Relaxed structures: AgGaO2

In AgGaO2, one O atom in 16 (3-fold site) was replaced by P, S or Se. All runs used one cell of 32 atoms, in which the atoms and the lattice relaxed.

AgGaO2 (Pna21), relaxed in r2SCAN+D3(BJ):
{"group": "Pna2_1", "cell": {"a": 5.491, "b": 7.154, "c": 5.483}, "sites": [["Ag", "4a", 0.046, 0.1303, 0.0018], ["Ga", "4a", 0.0633, 0.6242, 0.0051], ["O", "4a", 0.0399, 0.5813, 0.3348], ["O", "4a", 0.1148, 0.1661, 0.428]]}

AgGaO2 (Pna21), relaxed in HISS:
{"group": "Pna2_1", "cell": {"a": 5.578, "b": 7.105, "c": 5.482}, "sites": [["Ag", "4a", 0.0574, 0.1251, 0.0015], ["Ga", "4a", 0.0608, 0.6249, 0.0053], ["O", "4a", 0.0381, 0.5816, 0.334], ["O", "4a", 0.1237, 0.1696, 0.4289]]}

P substituting for O (3-fold site) in AgGaO2 (Pna21), 1 in 16, spin-polarized, relaxed in HSE06:
32
Lattice="-5.5286 0.1004 -5.6294 5.5542 0.0959 -5.6543 5.5441 -7.2522 0.1131" pbc="T T T"
O 6.231 -5.978 -8.653
O 3.412 -4.831 -8.654
Ag 2.883 -2.525 -8.646
Ag -0.329 -0.826 -8.599
Ga 2.357 -6.293 -8.311
Ga 5.173 -4.569 -8.134
O -0.203 -4.081 -6.631
O 2.41 -6.611 -6.49
O 8.308 -6.538 -6.524
O 5.273 -4.231 -6.318
O 2.126 -2.232 -6.268
O -0.731 -1.056 -6.277
Ga 0.343 -2.509 -5.847
O 4.943 -1.143 -5.803
Ga -2.466 -0.799 -5.663
Ga 3.131 -0.812 -5.64
Ag 5.938 -6.35 -5.516
Ag 2.946 -4.387 -5.54
Ga 5.928 -2.691 -5.523
Ag 0.332 -6.03 -5.392
Ag 8.797 -4.46 -5.418
O 2.887 -0.574 -3.818
O -2.572 -0.478 -3.847
O 5.899 -3.021 -3.703
P 0.092 -2.696 -3.555
O 6.155 -5.994 -3.193
O 3.404 -4.762 -3.186
Ga 5.207 -4.465 -2.816
Ag 2.457 -2.636 -2.771
Ga 2.483 -6.302 -2.678
Ag -0.305 -0.652 -2.424
O 2.135 -2.48 -0.371

P substituting for O (3-fold site) in AgGaO2 (Pna21), 1 in 16, spin-polarized, relaxed in PBEsol:
32
Lattice="-5.4548 0.2038 -5.6343 5.4394 0.0902 -5.6215 5.5227 -7.2191 0.1968" pbc="T T T"
O 0.512 -2.803 -9.251
Ag 2.917 -2.471 -8.704
O 6.097 -5.967 -8.561
O 3.328 -4.696 -8.578
Ag -0.506 -0.843 -8.533
Ga 2.302 -6.172 -8.202
Ga 5.112 -4.494 -8.049
O -0.227 -3.978 -6.57
O 8.279 -6.484 -6.452
O 2.399 -6.457 -6.377
O 2.123 -2.208 -6.314
O -0.641 -0.888 -6.26
O 5.137 -4.197 -6.213
Ga 0.344 -2.403 -5.785
Ga -2.408 -0.701 -5.703
O 4.928 -1.087 -5.635
Ga 3.091 -0.792 -5.626
Ga 5.885 -2.681 -5.451
Ag 6.054 -6.171 -5.423
Ag 2.827 -4.223 -5.399
Ag 0.357 -5.796 -5.277
Ag 8.652 -4.468 -5.294
O -2.577 -0.491 -3.873
O 2.788 -0.579 -3.806
P 0.046 -2.579 -3.494
O 3.361 -4.715 -3.174
O 6.028 -6.012 -3.126
Ga 5.158 -4.427 -2.762
Ag 2.403 -2.634 -2.824
Ga 2.474 -6.27 -2.634
Ag -0.307 -0.619 -2.251
O 2.179 -2.519 -0.456

P substituting for O (3-fold site) in AgGaO2 (Pna21), 1 in 16, spin-polarized, relaxed in r2SCAN:
32
Lattice="-5.4588 0.1572 -5.6109 5.48 0.0875 -5.6329 5.5148 -7.2833 0.1454" pbc="T T T"
Ag 2.893 -2.512 -8.66
O 6.153 -5.993 -8.578
O 3.372 -4.801 -8.593
Ag -0.371 -0.83 -8.551
Ga 2.34 -6.273 -8.247
Ga 5.139 -4.544 -8.083
O -0.194 -4.051 -6.578
O 8.301 -6.57 -6.496
O 2.406 -6.595 -6.433
O 5.2 -4.238 -6.257
O 2.121 -2.229 -6.278
O -0.68 -1.002 -6.252
Ga 0.348 -2.479 -5.783
O 4.926 -1.14 -5.692
Ga -2.422 -0.756 -5.665
Ga 3.105 -0.814 -5.628
Ag 5.955 -6.318 -5.484
Ag 2.868 -4.361 -5.494
Ga 5.89 -2.712 -5.479
Ag 8.659 -4.509 -5.359
Ag 0.327 -5.967 -5.332
O -2.568 -0.464 -3.851
O 2.824 -0.568 -3.816
O 5.927 -3.05 -3.656
P 0.096 -2.646 -3.497
O 6.074 -6.034 -3.161
O 3.381 -4.767 -3.178
Ga 5.177 -4.478 -2.784
Ag 2.486 -2.639 -2.803
Ga 2.481 -6.312 -2.658
Ag -0.334 -0.625 -2.339
O 2.152 -2.514 -0.407

P substituting for O (3-fold site) in AgGaO2 (Pna21), 1 in 16, spin-polarized, relaxed in r2SCAN+D3(BJ):
32
Lattice="-5.4178 0.1705 -5.5831 5.4442 0.0826 -5.6106 5.4883 -7.277 0.1477" pbc="T T T"
O 3.35 -4.787 -8.558
Ag 2.889 -2.504 -8.621
O 6.113 -5.991 -8.532
Ag -0.364 -0.834 -8.509
Ga 2.33 -6.26 -8.206
Ga 5.114 -4.534 -8.046
O 8.278 -6.564 -6.47
O -0.189 -4.042 -6.541
O 2.402 -6.576 -6.396
O 2.119 -2.226 -6.263
O 5.164 -4.236 -6.221
O -0.656 -0.987 -6.223
Ga 0.353 -2.472 -5.75
O 4.913 -1.135 -5.646
Ga 3.093 -0.814 -5.605
Ga -2.397 -0.744 -5.642
Ag 5.947 -6.301 -5.465
Ag 2.838 -4.349 -5.471
Ga 5.863 -2.713 -5.455
Ag 0.323 -5.951 -5.299
Ag 8.589 -4.508 -5.332
O 2.799 -0.572 -3.801
O -2.553 -0.458 -3.834
O 5.917 -3.053 -3.635
P 0.102 -2.631 -3.471
O 6.029 -6.036 -3.152
O 3.359 -4.754 -3.172
Ga 5.152 -4.474 -2.773
Ag 2.49 -2.632 -2.799
Ga 2.474 -6.299 -2.647
Ag -0.343 -0.617 -2.318
O 2.154 -2.519 -0.419

P substituting for O (3-fold site) in AgGaO2 (Pna21), 1 in 16, spin-polarized, relaxed in HISS:
32
Lattice="-5.5109 0.0795 -5.5719 5.5742 0.0866 -5.6336 5.5373 -7.1937 0.0754" pbc="T T T"
O 6.253 -5.94 -8.641
O 3.448 -4.808 -8.64
Ag 2.705 -2.534 -8.529
Ag -0.276 -0.819 -8.519
Ga 2.397 -6.258 -8.284
Ga 5.191 -4.539 -8.131
O -0.178 -4.075 -6.592
O 2.447 -6.58 -6.475
O 8.288 -6.498 -6.519
O 5.295 -4.206 -6.324
O 2.14 -2.223 -6.215
O -0.725 -1.098 -6.209
Ga 0.371 -2.525 -5.798
O 4.943 -1.143 -5.836
Ga -2.442 -0.81 -5.594
Ga 3.151 -0.812 -5.609
Ag 5.945 -6.321 -5.521
Ag 2.999 -4.392 -5.536
Ga 5.927 -2.67 -5.531
Ag 0.342 -6.058 -5.407
Ag 8.791 -4.434 -5.444
O 2.936 -0.563 -3.799
O -2.526 -0.466 -3.794
O 5.836 -2.992 -3.721
P 0.237 -2.696 -3.524
O 6.187 -5.937 -3.212
O 3.418 -4.738 -3.178
Ga 5.211 -4.446 -2.821
Ga 2.471 -6.249 -2.684
Ag 2.579 -2.608 -2.709
Ag -0.363 -0.649 -2.494
O 2.119 -2.448 -0.335

S substituting for O (3-fold site) in AgGaO2 (Pna21), 1 in 16, relaxed in HSE06:
32
Lattice="-5.5879 0.0836 -5.5826 5.6328 0.0596 -5.6258 5.6252 -7.2486 0.0687" pbc="T T T"
O 6.343 -5.976 -8.675
O 3.523 -4.85 -8.681
Ag 2.68 -2.61 -8.517
Ag -0.304 -0.827 -8.513
Ga 2.462 -6.306 -8.292
Ga 5.257 -4.592 -8.151
O -0.179 -4.113 -6.568
O 2.531 -6.612 -6.47
O 8.354 -6.569 -6.503
O 5.36 -4.233 -6.352
O 2.143 -2.263 -6.183
O -0.725 -1.105 -6.161
O 4.977 -1.182 -5.871
Ga 0.365 -2.546 -5.794
Ga -2.476 -0.824 -5.589
Ga 3.176 -0.838 -5.599
Ag 6.03 -6.355 -5.53
Ag 0.357 -6.141 -5.458
Ag 8.824 -4.474 -5.478
Ag 3.026 -4.413 -5.524
Ga 5.992 -2.696 -5.531
O 3 -0.566 -3.782
O -2.598 -0.499 -3.778
O 5.893 -3.019 -3.71
S 0.265 -2.75 -3.54
O 6.314 -5.987 -3.205
O 3.529 -4.85 -3.204
Ga 5.303 -4.503 -2.806
Ga 2.509 -6.309 -2.693
Ag 2.664 -2.7 -2.737
Ag -0.425 -0.624 -2.534
O 2.135 -2.452 -0.34

S substituting for O (3-fold site) in AgGaO2 (Pna21), 1 in 16, relaxed in PBEsol:
32
Lattice="-5.5099 0.1815 -5.5693 5.5441 0.0336 -5.6041 5.6228 -7.2315 0.1209" pbc="T T T"
O 6.244 -6.006 -8.619
O 3.459 -4.755 -8.632
Ag 2.792 -2.551 -8.524
Ag -0.406 -0.882 -8.416
Ga 2.436 -6.229 -8.202
Ga 5.213 -4.57 -8.097
O -0.213 -4.027 -6.513
O 2.55 -6.5 -6.378
O 8.341 -6.537 -6.447
O 5.264 -4.215 -6.285
O 2.175 -2.259 -6.208
O -0.618 -0.945 -6.108
Ga 0.389 -2.461 -5.761
O 4.992 -1.128 -5.76
Ga 3.166 -0.822 -5.582
Ga -2.399 -0.733 -5.595
Ag 2.944 -4.326 -5.456
Ga 5.966 -2.695 -5.489
Ag 6.161 -6.176 -5.448
Ag 0.407 -5.921 -5.38
Ag 8.692 -4.475 -5.366
O 2.932 -0.586 -3.766
O -2.56 -0.487 -3.774
O 5.945 -3.034 -3.66
S 0.301 -2.68 -3.498
O 3.484 -4.8 -3.213
O 6.202 -6.045 -3.138
Ga 5.259 -4.498 -2.775
Ag 2.677 -2.695 -2.791
Ga 2.507 -6.277 -2.659
Ag -0.466 -0.665 -2.422
O 2.182 -2.48 -0.429

S substituting for O (3-fold site) in AgGaO2 (Pna21), 1 in 16, relaxed in r2SCAN:
32
Lattice="-5.5246 0.1265 -5.5539 5.5776 0.057 -5.606 5.5952 -7.2716 0.09" pbc="T T T"
O 6.288 -5.987 -8.624
O 3.49 -4.827 -8.633
Ag 2.718 -2.591 -8.496
Ag -0.291 -0.827 -8.456
Ga 2.458 -6.294 -8.229
Ga 5.228 -4.58 -8.107
O 8.324 -6.582 -6.464
O -0.183 -4.091 -6.518
O 2.529 -6.597 -6.412
O 5.307 -4.235 -6.304
O 2.147 -2.259 -6.173
O -0.686 -1.062 -6.124
Ga 0.373 -2.524 -5.75
O 4.962 -1.167 -5.803
Ga -2.44 -0.788 -5.571
Ga 3.156 -0.828 -5.576
Ag 6.014 -6.325 -5.502
Ag 2.964 -4.394 -5.486
Ga 5.953 -2.703 -5.499
Ag 0.349 -6.082 -5.415
Ag 8.713 -4.49 -5.426
O 2.958 -0.57 -3.766
O -2.572 -0.494 -3.761
O 5.882 -3.041 -3.68
S 0.29 -2.725 -3.497
O 6.252 -6.021 -3.178
O 3.499 -4.852 -3.198
Ga 5.269 -4.519 -2.785
Ga 2.506 -6.319 -2.67
Ag 2.724 -2.692 -2.747
Ag -0.429 -0.613 -2.466
O 2.139 -2.472 -0.373

S substituting for O (3-fold site) in AgGaO2 (Pna21), 1 in 16, relaxed in r2SCAN+D3(BJ):
32
Lattice="-5.4802 0.1311 -5.5278 5.5426 0.055 -5.5895 5.5596 -7.2615 0.0867" pbc="T T T"
O 6.24 -5.982 -8.599
O 3.458 -4.812 -8.605
Ag 2.724 -2.573 -8.461
Ag -0.264 -0.834 -8.422
Ga 2.443 -6.284 -8.199
Ga 5.195 -4.569 -8.083
O -0.18 -4.084 -6.489
O 2.514 -6.585 -6.386
O 8.282 -6.575 -6.448
O 5.271 -4.231 -6.281
O 2.147 -2.258 -6.153
O -0.663 -1.052 -6.103
O 4.949 -1.162 -5.775
Ga 0.376 -2.52 -5.725
Ga 3.144 -0.827 -5.555
Ag 5.987 -6.309 -5.49
Ag 2.937 -4.392 -5.472
Ga 5.923 -2.706 -5.481
Ga -2.412 -0.782 -5.55
Ag 0.341 -6.061 -5.39
Ag 8.646 -4.493 -5.409
O 2.941 -0.572 -3.752
O 5.857 -3.04 -3.665
O -2.549 -0.488 -3.745
S 0.296 -2.717 -3.48
O 6.197 -6.022 -3.178
O 3.465 -4.835 -3.197
Ga 5.232 -4.515 -2.78
Ga 2.49 -6.305 -2.664
Ag 2.726 -2.677 -2.731
Ag -0.424 -0.617 -2.444
O 2.138 -2.474 -0.378

S substituting for O (3-fold site) in AgGaO2 (Pna21), 1 in 16, relaxed in HISS:
32
Lattice="-5.5565 0.0721 -5.5483 5.6031 0.0604 -5.593 5.5867 -7.2025 0.061" pbc="T T T"
O 6.304 -5.94 -8.631
O 3.493 -4.822 -8.632
Ag 2.631 -2.59 -8.457
Ag -0.303 -0.827 -8.459
Ga 2.445 -6.274 -8.253
Ga 5.22 -4.568 -8.112
O 8.297 -6.54 -6.479
O -0.181 -4.094 -6.531
O 2.507 -6.59 -6.445
O 5.342 -4.2 -6.326
O 2.133 -2.25 -6.138
O -0.721 -1.11 -6.124
Ga 0.364 -2.54 -5.762
O 4.948 -1.176 -5.847
Ga -2.458 -0.829 -5.555
Ga 3.162 -0.835 -5.566
Ag 5.992 -6.316 -5.499
Ag 8.784 -4.458 -5.459
Ag 3.034 -4.404 -5.497
Ga 5.959 -2.676 -5.502
Ag 0.358 -6.122 -5.432
O 2.988 -0.557 -3.765
O -2.58 -0.498 -3.759
O 5.845 -3.005 -3.694
S 0.256 -2.747 -3.526
O 6.277 -5.947 -3.19
O 3.499 -4.814 -3.181
Ga 5.264 -4.477 -2.791
Ga 2.487 -6.269 -2.689
Ag 2.64 -2.67 -2.702
Ag -0.425 -0.62 -2.524
O 2.123 -2.435 -0.33

Se substituting for O (3-fold site) in AgGaO2 (Pna21), 1 in 16, relaxed in HSE06:
32
Lattice="-5.5587 0.1022 -5.5958 5.634 0.0847 -5.6684 5.6067 -7.2912 0.0818" pbc="T T T"
O 6.351 -5.988 -8.694
O 3.518 -4.893 -8.69
Ag 2.766 -2.565 -8.583
Ag -0.28 -0.806 -8.6
Ga 2.455 -6.345 -8.319
Ga 5.243 -4.637 -8.136
O -0.162 -4.113 -6.62
O 2.492 -6.653 -6.497
O 8.391 -6.59 -6.547
O 5.36 -4.259 -6.341
O 2.154 -2.248 -6.253
O -0.725 -1.073 -6.25
Ga 0.369 -2.516 -5.903
O 4.985 -1.189 -5.852
Ag 6.052 -6.399 -5.556
Ga -2.466 -0.809 -5.623
Ga 3.179 -0.829 -5.637
Ag 8.852 -4.489 -5.469
Ag 3.015 -4.412 -5.542
Ga 6.005 -2.71 -5.548
Ag 0.398 -6.089 -5.422
O 2.977 -0.573 -3.824
O -2.581 -0.468 -3.822
O 5.924 -3.035 -3.728
Se 0.178 -2.686 -3.536
O 6.289 -6.017 -3.244
O 3.518 -4.859 -3.223
Ga 5.3 -4.518 -2.846
Ga 2.524 -6.337 -2.698
Ag 2.675 -2.709 -2.727
Ag -0.432 -0.486 -2.373
O 2.143 -2.485 -0.33

Se substituting for O (3-fold site) in AgGaO2 (Pna21), 1 in 16, relaxed in PBEsol:
32
Lattice="-5.4762 0.1911 -5.5744 5.5506 0.0779 -5.6487 5.5871 -7.2609 0.1358" pbc="T T T"
O 6.255 -5.996 -8.649
O 3.455 -4.789 -8.635
Ag 2.865 -2.5 -8.577
Ag -0.378 -0.848 -8.504
Ga 2.425 -6.253 -8.218
Ga 5.2 -4.599 -8.079
O -0.189 -4.018 -6.566
O 8.357 -6.53 -6.481
O 2.495 -6.523 -6.39
O 5.26 -4.228 -6.272
O 2.186 -2.235 -6.276
O -0.627 -0.914 -6.204
Ga 0.393 -2.423 -5.865
O 4.992 -1.131 -5.729
Ga 3.162 -0.802 -5.614
Ga -2.396 -0.722 -5.621
Ag 6.167 -6.223 -5.492
Ag 2.933 -4.308 -5.465
Ga 5.983 -2.697 -5.506
Ag 8.749 -4.46 -5.357
Ag 0.419 -5.86 -5.331
O 2.895 -0.597 -3.8
O -2.527 -0.467 -3.804
O 5.977 -3.036 -3.676
Se 0.172 -2.604 -3.482
O 6.173 -6.05 -3.196
O 3.462 -4.801 -3.226
Ga 5.248 -4.495 -2.823
Ag 2.671 -2.696 -2.789
Ga 2.52 -6.3 -2.657
Ag -0.425 -0.469 -2.232
O 2.182 -2.509 -0.423

Se substituting for O (3-fold site) in AgGaO2 (Pna21), 1 in 16, relaxed in r2SCAN:
32
Lattice="-5.4894 0.1312 -5.5652 5.5819 0.0884 -5.6558 5.5622 -7.3007 0.0937" pbc="T T T"
O 6.287 -5.989 -8.657
O 3.477 -4.86 -8.648
Ag 2.787 -2.539 -8.561
Ag -0.238 -0.809 -8.555
Ga 2.445 -6.327 -8.27
Ga 5.207 -4.613 -8.104
O -0.159 -4.096 -6.581
O 2.474 -6.636 -6.45
O 8.343 -6.589 -6.52
O 5.301 -4.258 -6.304
O 2.158 -2.243 -6.245
O -0.692 -1.046 -6.227
Ga 0.377 -2.502 -5.86
O 4.969 -1.175 -5.798
Ag 6.017 -6.379 -5.551
Ga -2.43 -0.784 -5.603
Ga 3.159 -0.819 -5.618
Ag 2.949 -4.404 -5.516
Ga 5.965 -2.716 -5.526
Ag 0.374 -6.031 -5.373
Ag 8.743 -4.501 -5.434
O 2.943 -0.571 -3.811
O -2.543 -0.462 -3.801
O 5.905 -3.049 -3.705
Se 0.211 -2.662 -3.489
O 6.215 -6.039 -3.245
O 3.473 -4.848 -3.223
Ga 5.254 -4.526 -2.838
Ga 2.513 -6.335 -2.68
Ag 2.751 -2.674 -2.734
Ag -0.418 -0.46 -2.302
O 2.143 -2.504 -0.357

Se substituting for O (3-fold site) in AgGaO2 (Pna21), 1 in 16, relaxed in r2SCAN+D3(BJ):
32
Lattice="-5.4451 0.1375 -5.5368 5.552 0.0849 -5.6422 5.5314 -7.2873 0.088" pbc="T T T"
O 6.247 -5.983 -8.633
O 3.452 -4.839 -8.62
Ag 2.797 -2.523 -8.526
Ag -0.211 -0.817 -8.516
Ga 2.437 -6.314 -8.239
Ga 5.181 -4.601 -8.082
O -0.15 -4.088 -6.555
O 8.307 -6.574 -6.505
O 2.465 -6.617 -6.422
O 5.269 -4.249 -6.284
O 2.164 -2.237 -6.228
O -0.67 -1.036 -6.202
Ga 0.386 -2.497 -5.838
O 4.962 -1.165 -5.773
Ga -2.404 -0.774 -5.579
Ga 3.153 -0.814 -5.597
Ag 5.996 -6.359 -5.546
Ag 2.925 -4.395 -5.503
Ga 5.939 -2.713 -5.513
Ag 8.693 -4.496 -5.419
Ag 0.365 -6.014 -5.35
O 2.933 -0.572 -3.795
O -2.523 -0.456 -3.782
O 5.885 -3.05 -3.695
Se 0.233 -2.657 -3.475
O 6.168 -6.042 -3.247
O 3.447 -4.832 -3.226
Ga 5.225 -4.524 -2.839
Ga 2.499 -6.316 -2.674
Ag 2.764 -2.661 -2.715
Ag -0.424 -0.471 -2.297
O 2.141 -2.504 -0.364
